Relaxed structures: MgHgS2

One point defect at a time was put into MgHgS2: Mg vacancy; Mg-on-Hg antisite; S interstitial. The perfect cell has 28 atoms. Its lattice was held, and the atoms relaxed.

MgHgS2 (R-3m), relaxed in r2SCAN (VASP):
{"group": "R-3m", "cell": {"a": 3.936, "c": 21.537}, "sites": [["Hg", "3b", 0, 0, 0.5], ["Mg", "3a", 0, 0, 0], ["S", "6c", 0, 0, 0.3922]]}

A neutral Mg vacancy in MgHgS2 (R-3m), 28-atom cell, relaxed in r2SCAN (VASP):
{"group": "R-3", "cell": {"a": 10.414, "c": 21.537}, "sites": [["Hg", "3b", 0, 0, 0.5], ["Hg", "18f", 0.0483, 0.8012, 0.1669], ["Mg", "18f", 0.05, 0.8073, 0.6667], ["S", "6c", 0, 0, 0.392], ["S", "18f", 0.0472, 0.8095, 0.2748], ["S", "18f", 0.0483, 0.8072, 0.06]]}

A neutral Mg vacancy in MgHgS2 (R-3m), 28-atom cell, relaxed in PBEsol (VASP):
{"group": "R-3", "cell": {"a": 10.41, "c": 21.363}, "sites": [["Hg", "3b", 0, 0, 0.5], ["Hg", "18f", 0.0484, 0.802, 0.1664], ["Mg", "18f", 0.0507, 0.8079, 0.6666], ["S", "6c", 0, 0, 0.3913], ["S", "18f", 0.0471, 0.8101, 0.0588], ["S", "18f", 0.0481, 0.8095, 0.275]]}

A neutral Mg-on-Hg antisite in MgHgS2 (R-3m), 28-atom cell, relaxed in r2SCAN (VASP):
{"group": "R-3", "cell": {"a": 10.414, "c": 21.537}, "sites": [["Hg", "18f", 0.0457, 0.8093, 0.1664], ["Mg", "3a", 0, 0, 0], ["Mg", "3b", 0, 0, 0.5], ["Mg", "18f", 0.048, 0.8137, 0.666], ["S", "6c", 0, 0, 0.395], ["S", "18f", 0.0457, 0.8078, 0.0586], ["S", "18f", 0.0486, 0.8089, 0.2742]]}

A neutral Mg-on-Hg antisite in MgHgS2 (R-3m), 28-atom cell, relaxed in PBEsol (VASP):
{"group": "R-3", "cell": {"a": 10.41, "c": 21.363}, "sites": [["Hg", "18f", 0.0464, 0.8087, 0.1662], ["Mg", "3a", 0, 0, 0], ["Mg", "3b", 0, 0, 0.5], ["Mg", "18f", 0.0481, 0.8138, 0.6663], ["S", "6c", 0, 0, 0.3937], ["S", "18f", 0.0457, 0.8076, 0.0578], ["S", "18f", 0.0491, 0.8086, 0.2745]]}

A neutral S interstitial in MgHgS2 (R-3m), 28-atom cell, relaxed in r2SCAN (VASP):
29
Lattice="5.9041 1.1362 7.1789 -3.9361 4.545 7.1789 -1.968 -5.6812 7.1789" pbc="T T T"
S 0.86 -1.115 5.486
S -2.129 -1.126 6.024
S 0.172 2.305 5.97
Mg -1.825 1.111 7.144
Mg 2.177 1.206 7.218
Mg -3.892 4.484 7.157
Mg -0.165 -2.434 7.38
S -1.88 3.341 8.296
S 0.136 -0.059 8.419
S -2.072 -3.507 8.538
S 4.009 -0.007 8.564
Hg -2.733 3.05 10.392
Hg 0.077 0.019 10.75
Hg -1.894 -3.449 10.845
Hg 2.011 -3.351 10.79
Hg -3.952 -0.019 10.847
Hg 1.944 3.401 10.803
Hg 3.862 0.029 10.883
S -1.05 3.818 12.827
S 2.131 -3.257 13.116
S -0.015 0.071 13.078
S 2.093 3.374 13.11
S -3.925 -0.074 13.161
Mg -1.891 -1.092 14.344
Mg 1.889 -1.094 14.432
Mg 0.099 2.266 14.454
S -1.958 1.164 15.628
S -0.016 -2.252 15.663
S 2.033 1.148 15.707

A neutral S interstitial in MgHgS2 (R-3m), 28-atom cell, relaxed in PBEsol (VASP):
29
Lattice="5.902 1.1358 7.121 -3.9347 4.5434 7.121 -1.9673 -5.6792 7.121" pbc="T T T"
S 0.85 -1.056 5.478
S 0.166 2.315 5.938
S -2.1 -1.132 5.987
Mg -1.82 1.109 7.094
Mg 2.173 1.198 7.147
Mg -3.903 4.466 7.096
Mg -0.171 -2.444 7.331
S -1.889 3.341 8.226
S 0.149 -0.065 8.335
S -2.097 -3.526 8.459
S 3.994 -0.024 8.475
Hg -2.772 3.094 10.32
Hg 2.016 -3.352 10.703
Hg 0.105 0.016 10.66
Hg 1.927 3.39 10.711
Hg -1.917 -3.453 10.761
Hg -3.928 0.022 10.756
Hg 3.897 0.016 10.791
S -1.024 3.805 12.705
S 2.132 -3.256 13.021
S -0.002 0.063 12.98
S 2.079 3.359 13.01
S -3.925 -0.068 13.064
Mg -1.895 -1.085 14.228
Mg 1.89 -1.093 14.323
Mg 0.096 2.252 14.34
S -0.027 -2.257 15.522
S -1.958 1.159 15.493
S 2.053 1.156 15.564
